Computed properties of Mg4Sc5Rh (P4/mmm)

The starting structure is a calculated one from the Alexandria database (agm006120166).

Method
Structure relaxed by r2SCAN in our DFT code. Also run on that structure: the hybrid HSE06 (our DFT code). Relaxed separately: PBEsol (our DFT code).

Computing times, on virtual CPUs of a shared AMD EPYC server
Method | k-points | One run
r2SCAN (our DFT code) | 10×10×2 | 64 s on 1 CPU
r2SCAN (VASP) | 10×10×2 | not given
PBEsol (our DFT code) | 10×10×2 | 42 s on 1 CPU
MGGAC (VASP) | 10×10×2 | not given
r2SCAN+rVV10 (our DFT code) | 10×10×2 | 36 s on 1 CPU
HSE06 (our DFT code) | 10×10×2 | 74 s on 8 CPUs
One run is the wall time to compute the 10-atom cell from scratch, at fixed geometry with those k-points, plus any analysis of its bands, orbitals and charges, which differs between methods.

HSE06 tends to make a metal's bands too wide and its moments too large, so a GGA is often nearer to measurement. The density of states is a broadened average over interpolated bands, and can be 20% or more from the value at the Fermi level itself.

Structure
The crystal is tetragonal (P4/mmm). Its primitive cell in JSON:
{"lattice_angstrom": [[3.2757, 0.0, 0.0], [0.0, 3.2757, 0.0], [0.0, 0.0, 20.5993]], "species": ["Mg", "Mg", "Mg", "Mg", "Sc", "Sc", "Sc", "Sc", "Sc", "Rh"], "fractional": [[0.5, 0.5, 0.1066], [0.5, 0.5, 0.8934], [0.5, 0.5, 0.3169], [0.5, 0.5, 0.6831], [0.0, 0.0, 0.0], [0.0, 0.0, 0.2136], [0.0, 0.0, 0.7864], [0.0, 0.0, 0.4254], [0.0, 0.0, 0.5746], [0.5, 0.5, 0.5]]}

Properties
Property | r2SCAN | HSE06 | PBEsol
Formation energy (eV/atom) | −0.248 | n/a | −0.214
Volume per atom (Å³) | 22.10 | n/a | 21.52
Bulk modulus (GPa) | n/a | n/a | 55
Density of states at E_F (states/eV per atom) | 0.80 | 0.51 | 0.98
Highest phonon at Γ (cm⁻¹) | n/a | n/a | 277

It has no band gap in r2SCAN, and the states at the Fermi level are mainly Sc d. It has none in HSE06 either. With 13×13×3 k-points in place of 10×10×2, r2SCAN gives a density of states at E_F of 0.87 states/eV per atom.

Stability
At 0 K, PBEsol finds no imaginary vibration at the zone centre.